Relaxed structures: Mo5Ge3

The amount of In in Mo5Ge3 was varied, by putting it in place of one Ge atom (next to 2 Ge and 8 Mo) in cells of 32 and 16 atoms. In each cell the atoms and the lattice relaxed.

In substituting for Ge (next to 2 Ge and 8 Mo) in Mo5Ge3 (I4/mcm), 8.33% In, relaxed in PBE:
32
Lattice="4.974 4.9738 2.5082 4.974 -4.9738 2.5082 0.0018 0 -10.0362" pbc="T T T"
Ge 0.008 0.001 -8.814
Mo 2.359 0.79 -7.578
Ge 3.296 -1.666 -7.538
Mo 4.207 2.68 -7.54
Mo 4.975 0 -6.279
Mo 4.189 -2.621 -5.061
Mo 5.761 2.607 -5.067
Ge 6.638 -1.676 -5.029
Mo 2.363 -0.777 -4.977
Mo 7.65 0.764 -5.036
Ge 3.303 1.678 -5.026
Mo 4.975 0.008 -3.764
In 4.975 4.965 -3.764
Mo 7.587 -0.777 -2.552
Mo 5.761 -2.621 -2.468
Ge 3.312 -1.676 -2.5
Mo 2.3 0.764 -2.493
Ge 6.647 1.678 -2.503
Mo 4.189 2.607 -2.462
Mo 4.976 0 -1.25
Mo 4.205 -2.667 0.009
Ge 6.655 -1.666 0.009
Mo 2.3 -0.776 -0.007
Mo 7.591 0.79 0.049
Ge 3.304 1.665 0.004
Mo 5.743 2.68 0.011
Ge 4.974 -4.968 1.254
Mo 4.974 -0.008 1.254
Ge 9.943 0.001 1.285
Mo 5.743 -2.667 2.499
Mo 7.648 -0.776 2.514
Ge 6.644 1.665 2.503

In substituting for Ge (next to 2 Ge and 8 Mo) in Mo5Ge3 (I4/mcm), 16.7% In, relaxed in PBE:
{"group": "I422", "cell": {"a": 10.001, "c": 5.045}, "sites": [["Ge", "2a", 0, 0, 0], ["Ge", "8j", 0.1681, 0.3319, 0.25], ["In", "2b", 0, 0, 0.5], ["Mo", "4c", 0, 0.5, 0], ["Mo", "16k", 0.0787, 0.238, 0.7569]]}
